Relaxed structures: TiMnS4

In TiMnS4, one S atom in 24 (next to 1 Mn and 2 Ti) was replaced by As or I. All runs used one cell of 36 atoms, in which the atoms and the lattice relaxed.

As substituting for S (next to 1 Mn and 2 Ti) in TiMnS4 (P2/m), 1 in 24, spin-polarized, relaxed in r2SCAN+rVV10:
36
Lattice="5.8148 6.7223 0.0209 1.9188 -6.7193 -5.9223 -3.8807 6.7119 -5.9305" pbc="T T T"
S -1.059 1.677 -10.535
S 1.945 3.357 -10.457
As 3.787 6.769 -7.546
S 1.005 -5.028 -7.305
S 0.97 -1.64 -7.278
S 3.795 0.019 -7.34
S -1.976 3.279 -7.299
S 3.817 3.444 -7.286
S 1.039 5.031 -7.285
S -1.969 6.688 -7.331
S 1.042 8.388 -7.312
S 0.99 1.68 -7.236
Ti 4.795 -1.72 -5.952
Mn 1.914 -3.351 -5.936
Mn 1.921 0.008 -5.905
Ti 4.813 1.633 -5.94
Mn 1.933 3.364 -5.902
Ti -0.939 5.066 -5.896
Mn 1.96 6.716 -5.922
Ti -0.918 8.352 -5.919
Mn 1.931 10.072 -5.926
Ti -0.97 1.712 -5.779
Ti 4.887 4.99 -5.782
S 2.847 -1.69 -4.556
S 5.827 0.002 -4.553
S 2.82 11.747 -4.577
S 0.057 -0.005 -4.474
S 2.851 1.678 -4.545
S 5.858 3.324 -4.479
S 0.058 3.398 -4.472
S 2.842 5.073 -4.54
S -0.047 6.718 -4.472
S 2.813 8.382 -4.521
S 1.881 3.352 -1.409
S 4.91 5.028 -1.362
Mn -0.003 -0.001 -0.03

As substituting for S (next to 1 Mn and 2 Ti) in TiMnS4 (P2/m), 1 in 24, spin-polarized, relaxed in rVV10 (doubtful: it relaxed to a cell whose proportions differ from the given one's by over 8%):
36
Lattice="5.791 6.7831 -0.0436 1.9681 -6.7727 -5.9015 -3.8136 6.785 -5.878" pbc="T T T"
S -0.934 1.719 -10.453
S 2.069 3.414 -10.386
As 3.758 6.808 -7.652
S 3.814 -0.002 -7.377
S 1.046 -5.076 -7.276
S 0.983 -1.651 -7.275
S 1.011 1.676 -7.256
S -1.905 3.346 -7.279
S 3.842 3.443 -7.321
S 1.099 5.07 -7.287
S 1.115 8.501 -7.34
Ti 4.792 -1.743 -5.959
Ti 4.788 1.619 -5.959
Mn 2.114 6.789 -5.988
Mn 1.96 -3.394 -5.907
Mn 1.943 0 -5.887
Mn 1.971 3.391 -5.902
Ti -0.93 5.214 -5.901
Ti -0.803 8.47 -5.884
Mn 1.989 10.193 -5.93
Ti 4.947 4.953 -5.77
Ti -0.85 1.87 -5.707
S 2.874 11.877 -4.555
S 2.88 -1.697 -4.515
S 0.078 0.005 -4.463
S 5.883 -0.001 -4.541
S 2.879 1.688 -4.509
S 5.893 3.322 -4.46
S 2.873 5.125 -4.546
S 0.051 6.798 -4.454
S 2.886 8.458 -4.542
S 0.124 3.487 -4.401
S 1.899 0.008 -1.459
S 1.856 3.369 -1.452
S 4.878 5.079 -1.417
Mn 5.775 6.789 -0.062

I substituting for S (next to 1 Mn and 2 Ti) in TiMnS4 (P2/m), 1 in 24, spin-polarized, relaxed in r2SCAN+rVV10:
36
Lattice="5.8583 6.8415 0.0324 1.9115 -6.8441 -5.9441 -3.9493 6.8412 -5.9732" pbc="T T T"
S -1.123 1.701 -10.595
S 1.892 3.416 -10.503
I 3.895 6.845 -7.683
S -2.041 6.866 -7.381
S 0.986 -5.139 -7.286
S 0.988 -1.735 -7.276
S 3.804 -0.028 -7.338
S 1.003 1.749 -7.253
S -2.008 3.449 -7.31
S 3.855 3.387 -7.274
S 0.963 5.103 -7.269
S 0.939 8.568 -7.339
Ti -1.08 5.253 -5.983
Ti -0.993 8.592 -5.961
Mn 1.903 10.258 -5.965
Mn 1.93 -3.44 -5.944
Ti 4.831 -1.749 -5.937
Mn 1.9 -0.009 -5.912
Ti 4.78 1.598 -5.945
Mn 1.95 3.435 -5.907
Mn 1.801 6.849 -5.93
Ti -0.9 1.921 -5.816
Ti 4.971 4.935 -5.781
S 2.84 -1.732 -4.578
S -0.033 0.002 -4.593
S 5.839 -0.041 -4.562
S 2.855 5.187 -4.624
S 2.831 8.53 -4.645
S 2.809 11.96 -4.601
S 2.843 1.698 -4.547
S 5.874 3.319 -4.466
S 0.025 3.52 -4.491
S -0.084 6.869 -4.53
S 1.904 3.421 -1.393
S 4.927 5.125 -1.344
Mn 5.841 6.835 0.008

I substituting for S (next to 1 Mn and 2 Ti) in TiMnS4 (P2/m), 1 in 24, spin-polarized, relaxed in rVV10 (doubtful: it relaxed to a cell whose proportions differ from the given one's by over 8%):
36
Lattice="5.8561 6.8518 0.0593 1.8847 -6.8555 -5.9394 -3.9715 6.8483 -5.9884" pbc="T T T"
S -1.197 1.692 -10.592
S 1.834 3.418 -10.456
I 3.846 6.848 -7.663
S 3.771 -0.036 -7.355
S 0.972 -5.147 -7.304
S 0.991 -1.73 -7.286
S 0.998 1.741 -7.275
S -2.034 3.44 -7.341
S 3.83 3.39 -7.289
S 0.95 5.103 -7.273
S 0.938 8.581 -7.342
Ti -1.136 5.267 -6.013
Ti -1.027 8.624 -5.96
Mn 1.881 10.266 -5.955
Mn 1.911 -3.442 -5.94
Ti 4.846 -1.747 -5.921
Mn 1.878 -0.013 -5.886
Ti 4.73 1.592 -5.94
Mn 1.93 3.436 -5.902
Mn 1.745 6.857 -5.913
Ti -0.873 1.917 -5.801
Ti 4.965 4.93 -5.751
S 2.797 -1.724 -4.556
S 2.802 5.2 -4.606
S 2.785 8.54 -4.628
S 2.763 11.966 -4.57
S -0.06 -0.004 -4.542
S 5.814 -0.041 -4.51
S 2.798 1.691 -4.507
S 0.006 3.533 -4.455
S -0.093 6.878 -4.514
S 5.846 3.312 -4.409
S 1.907 0.035 -1.444
S 1.902 3.434 -1.412
S 4.944 5.132 -1.362
Mn 5.829 6.845 0.022
